Relaxed structures: MgMn3SeTe3

In MgMn3SeTe3, every Mn atom was replaced by Cd or Hg. Each began in the structure of MgMn3SeTe3, and the atoms and the lattice relaxed within its symmetry.

MgMn3SeTe3 (C2), spin-polarized, relaxed in optPBE-vdW (VASP):
{"group": "C2", "cell": {"a": 8.795, "b": 12.474, "c": 4.384, "beta": 90.48}, "sites": [["Mg", "2a", 0, 0.2501, 0], ["Mn", "2a", 0, 0.7379, 0], ["Mn", "4c", 0.2326, 0.506, 0.4966], ["Se", "2b", 0, 0.6285, 0.5], ["Te", "2b", 0, 0.115, 0.5], ["Te", "4c", 0.242, 0.8782, 0.0004]]}

MgMn3SeTe3 (C2), spin-polarized, relaxed in AM05 (SIESTA):
{"group": "C2", "cell": {"a": 8.693, "b": 12.332, "c": 4.336, "beta": 90.66}, "sites": [["Mg", "2a", 0, 0.2497, 0], ["Mn", "2a", 0, 0.738, 0], ["Mn", "4c", 0.2299, 0.5061, 0.4951], ["Se", "2b", 0, 0.6302, 0.5], ["Te", "2b", 0, 0.1111, 0.5], ["Te", "4c", 0.2398, 0.8794, 0.0016]]}

MgCd3SeTe3 (Amm2), relaxed in PBEsol (our DFT code):
{"group": "Amm2", "cell": {"a": 4.515, "b": 9.014, "c": 12.719}, "sites": [["Cd", "2a", 0, 0, 0.7417], ["Cd", "4e", 0.5, 0.2401, 0.5043], ["Mg", "2a", 0, 0, 0.2494], ["Se", "2b", 0.5, 0, 0.6263], ["Te", "2b", 0.5, 0, 0.1256], ["Te", "4d", 0, 0.2495, 0.3742]]}

MgCd3SeTe3 (Amm2), relaxed in optPBE-vdW (VASP):
{"group": "Amm2", "cell": {"a": 4.612, "b": 9.204, "c": 12.988}, "sites": [["Cd", "2a", 0, 0, 0.2575], ["Cd", "4e", 0.5, 0.241, 0.4958], ["Mg", "2a", 0, 0, 0.7511], ["Se", "2b", 0.5, 0, 0.3737], ["Te", "2b", 0.5, 0, 0.8722], ["Te", "4d", 0, 0.247, 0.6269]]}

MgHg3SeTe3 (started in Amm2), relaxed in optPBE-vdW (VASP):
{"group": "C2", "cell": {"a": 9.251, "b": 13.053, "c": 4.651, "beta": 90.0}, "sites": [["Hg", "2a", 0, 0.256, 0], ["Hg", "4c", 0.2418, 0.4964, 0.5002], ["Mg", "2a", 0, 0.7522, 0], ["Se", "2b", 0, 0.3735, 0.5], ["Te", "2b", 0, 0.8712, 0.5], ["Te", "4c", 0.2457, 0.6271, 0.0001]]}

MgHg3SeTe3 (started in Amm2), relaxed in r2SCAN (our DFT code):
{"group": "C2", "cell": {"a": 9.113, "b": 12.856, "c": 4.578, "beta": 90.0}, "sites": [["Hg", "2a", 0, 0.7435, 0], ["Hg", "4c", 0.241, 0.5037, 0.5003], ["Mg", "2a", 0, 0.2481, 0], ["Se", "2b", 0, 0.6265, 0.5], ["Te", "2b", 0, 0.1272, 0.5], ["Te", "4c", 0.2473, 0.3737, 0.0002]]}

MgHg3SeTe3 (Amm2), relaxed in AM05 (SIESTA):
{"group": "Amm2", "cell": {"a": 4.583, "b": 9.103, "c": 12.846}, "sites": [["Hg", "2a", 0, 0, 0.7421], ["Hg", "4e", 0.5, 0.2409, 0.5033], ["Mg", "2a", 0, 0, 0.2494], ["Se", "2b", 0.5, 0, 0.6261], ["Te", "2b", 0.5, 0, 0.1263], ["Te", "4d", 0, 0.2495, 0.3747]]}

MgCd3SeTe3 (C2), held on the lattice of MgMn3SeTe3, relaxed in PBEsol (our DFT code):
{"group": "C2", "cell": {"a": 8.591, "b": 12.258, "c": 4.285, "beta": 90.81}, "sites": [["Cd", "2a", 0, 0.7547, 0], ["Cd", "4c", 0.2271, 0.5067, 0.397], ["Mg", "2a", 0, 0.239, 0], ["Se", "2b", 0, 0.6359, 0.5], ["Te", "2b", 0, 0.113, 0.5], ["Te", "4c", 0.2375, 0.372, 0.9049]]}

MgCd3SeTe3 (C2), held on the lattice of MgMn3SeTe3, relaxed in optPBE-vdW (VASP):
{"group": "C2", "cell": {"a": 8.795, "b": 12.474, "c": 4.384, "beta": 90.47}, "sites": [["Cd", "2a", 0, 0.7479, 0], ["Cd", "4c", 0.2353, 0.5053, 0.4405], ["Mg", "2a", 0, 0.2444, 0], ["Se", "2b", 0, 0.6308, 0.5], ["Te", "2b", 0, 0.1224, 0.5], ["Te", "4c", 0.2422, 0.372, 0.9454]]}
